Relaxed structures: YSi3

In YSi3, one Y atom in 8 (12-fold site) was replaced by Mo or Bi. All runs used one cell of 32 atoms, in which the atoms and the lattice relaxed.

YSi3 (I4/mmm), relaxed in r2SCAN+D3(BJ):
{"group": "I4/mmm", "cell": {"a": 7.159, "c": 10.794}, "sites": [["Si", "8i", 0, 0.3278, 0], ["Si", "16m", 0.1867, 0.1867, 0.3891], ["Y", "4d", 0, 0.5, 0.25], ["Y", "4e", 0, 0, 0.1722]]}

Mo substituting for Y (12-fold site) in YSi3 (I4/mmm), 1 in 8, relaxed in r2SCAN:
{"group": "P-4m2", "cell": {"a": 7.223, "c": 10.526}, "sites": [["Mo", "1d", 0, 0, 0.5], ["Si", "4j", 0, 0.1684, 0.2547], ["Si", "4k", 0.3287, 0.5, 0.2535], ["Si", "8l", 0.1827, 0.3168, 0.8517], ["Si", "8l", 0.1865, 0.2902, 0.6192], ["Y", "1a", 0, 0, 0], ["Y", "1b", 0.5, 0.5, 0], ["Y", "1c", 0.5, 0.5, 0.5], ["Y", "2g", 0, 0.5, 0.0783], ["Y", "2g", 0, 0.5, 0.423]]}

Mo substituting for Y (12-fold site) in YSi3 (I4/mmm), 1 in 8, relaxed in PBEsol:
{"group": "P-4m2", "cell": {"a": 7.158, "c": 10.429}, "sites": [["Mo", "1d", 0, 0, 0.5], ["Si", "4j", 0, 0.1699, 0.2542], ["Si", "4k", 0.327, 0.5, 0.2531], ["Si", "8l", 0.1835, 0.3158, 0.8557], ["Si", "8l", 0.1855, 0.2947, 0.619], ["Y", "1a", 0, 0, 0], ["Y", "1b", 0.5, 0.5, 0], ["Y", "1c", 0.5, 0.5, 0.5], ["Y", "2g", 0, 0.5, 0.0788], ["Y", "2g", 0, 0.5, 0.4212]]}

Mo substituting for Y (12-fold site) in YSi3 (I4/mmm), 1 in 8, relaxed in r2SCAN+D3(BJ):
{"group": "P-4m2", "cell": {"a": 7.171, "c": 10.468}, "sites": [["Mo", "1d", 0, 0, 0.5], ["Si", "4j", 0, 0.169, 0.2544], ["Si", "4k", 0.3281, 0.5, 0.2536], ["Si", "8l", 0.1829, 0.3165, 0.8524], ["Si", "8l", 0.1866, 0.2914, 0.6194], ["Y", "1a", 0, 0, 0], ["Y", "1b", 0.5, 0.5, 0], ["Y", "1c", 0.5, 0.5, 0.5], ["Y", "2g", 0, 0.5, 0.0783], ["Y", "2g", 0, 0.5, 0.4228]]}

Mo substituting for Y (12-fold site) in YSi3 (I4/mmm), 1 in 8, relaxed in HSE06:
{"group": "P-4m2", "cell": {"a": 7.199, "c": 10.491}, "sites": [["Mo", "1d", 0, 0, 0.5], ["Si", "4j", 0, 0.1682, 0.2547], ["Si", "4k", 0.3286, 0.5, 0.2536], ["Si", "8l", 0.1826, 0.317, 0.8527], ["Si", "8l", 0.1852, 0.2931, 0.6197], ["Y", "1a", 0, 0, 0], ["Y", "1b", 0.5, 0.5, 0], ["Y", "1c", 0.5, 0.5, 0.5], ["Y", "2g", 0, 0.5, 0.0789], ["Y", "2g", 0, 0.5, 0.4223]]}

Bi substituting for Y (12-fold site) in YSi3 (I4/mmm), 1 in 8, relaxed in r2SCAN:
{"group": "P-4m2", "cell": {"a": 7.208, "c": 11.019}, "sites": [["Bi", "1d", 0, 0, 0.5], ["Si", "4j", 0, 0.1722, 0.2464], ["Si", "4k", 0.3304, 0.5, 0.2467], ["Si", "8l", 0.1884, 0.3152, 0.6441], ["Si", "8l", 0.1893, 0.3132, 0.863], ["Y", "1a", 0, 0, 0], ["Y", "1b", 0.5, 0.5, 0], ["Y", "1c", 0.5, 0.5, 0.5], ["Y", "2g", 0, 0.5, 0.0752], ["Y", "2g", 0, 0.5, 0.4213]]}

Bi substituting for Y (12-fold site) in YSi3 (I4/mmm), 1 in 8, relaxed in PBEsol:
{"group": "P-4m2", "cell": {"a": 7.146, "c": 10.894}, "sites": [["Bi", "1d", 0, 0, 0.5], ["Si", "4j", 0, 0.1742, 0.2457], ["Si", "4k", 0.3282, 0.5, 0.2467], ["Si", "8l", 0.1865, 0.3168, 0.6422], ["Si", "8l", 0.1884, 0.3139, 0.8659], ["Y", "1a", 0, 0, 0], ["Y", "1b", 0.5, 0.5, 0], ["Y", "1c", 0.5, 0.5, 0.5], ["Y", "2g", 0, 0.5, 0.0765], ["Y", "2g", 0, 0.5, 0.42]]}

Bi substituting for Y (12-fold site) in YSi3 (I4/mmm), 1 in 8, relaxed in r2SCAN+D3(BJ):
{"group": "P-4m2", "cell": {"a": 7.153, "c": 10.961}, "sites": [["Bi", "1d", 0, 0, 0.5], ["Si", "4j", 0, 0.1728, 0.2463], ["Si", "4k", 0.3296, 0.5, 0.2468], ["Si", "8l", 0.188, 0.3155, 0.6436], ["Si", "8l", 0.1888, 0.3136, 0.8634], ["Y", "1a", 0, 0, 0], ["Y", "1b", 0.5, 0.5, 0], ["Y", "1c", 0.5, 0.5, 0.5], ["Y", "2g", 0, 0.5, 0.0756], ["Y", "2g", 0, 0.5, 0.421]]}

Bi substituting for Y (12-fold site) in YSi3 (I4/mmm), 1 in 8, relaxed in HSE06:
{"group": "P-4m2", "cell": {"a": 7.192, "c": 10.969}, "sites": [["Bi", "1d", 0, 0, 0.5], ["Si", "4j", 0, 0.172, 0.2465], ["Si", "4k", 0.3305, 0.5, 0.2467], ["Si", "8l", 0.1875, 0.3155, 0.6433], ["Si", "8l", 0.1878, 0.3144, 0.8633], ["Y", "1a", 0, 0, 0], ["Y", "1b", 0.5, 0.5, 0], ["Y", "1c", 0.5, 0.5, 0.5], ["Y", "2g", 0, 0.5, 0.0759], ["Y", "2g", 0, 0.5, 0.4209]]}
